Crystal record: CaMgGe2Si2 (R3m)

The starting structure is that of CaSi2 (R-3m), with half of the Si replaced by Ge and half of the Ca replaced by Mg in one ordered arrangement.

The DFT code relaxed the cell in PBEsol, with the DFT code's soft PAW datasets, plane waves to 420 eV, Gaussian smearing of 0.1 eV. A copy was also relaxed with the machine-learned potential PET-OMat-S.

Computing times, on virtual CPUs of a shared Intel Xeon (Granite Rapids) server
Method | k-points | One run
PBEsol | 12×12×12 | 1.9 min on 1 CPU
r2SCAN | 12×12×12 | 2.7 min on 1 CPU
PET-OMat-S | n/a | under 1 s on 1 CPU
One run is the wall time to compute the 6-atom cell from scratch, at fixed geometry with those k-points, plus any analysis of its bands, orbitals and charges, which differs between methods.

The density of states is a broadened average over interpolated bands, and can be 20% or more from the value at the Fermi level itself.

The crystal is trigonal (R3m). Its primitive cell in POSCAR format:
CaMgGe2Si2
1.0
3.8401 0 0
-1.92 -3.3256 0
0 2.2171 -9.8511
Mg Si Ca Ge
1 2 1 2
Direct
0.0844 0.1689 0.2533
0.8125 0.6251 0.4376
0.1794 0.3588 0.5382
0.9169 0.8338 0.7507
0.3553 0.7107 0.066
0.6514 0.3028 0.9542

Property | PBEsol | PET-OMat-S
Formation energy (eV/atom) | −0.223 | −0.183
Volume per atom (Å³) | 20.97 | 21.68
Bulk modulus (GPa) | 61 | 55
Density of states at E_F (states/eV per atom) | 0.21 | n/a
Shear modulus (GPa) | 37 | 32
Highest phonon at Γ (cm⁻¹) | 404 | 398

It has no band gap in PBEsol.

At 0 K, PBEsol finds no imaginary vibration at the zone centre.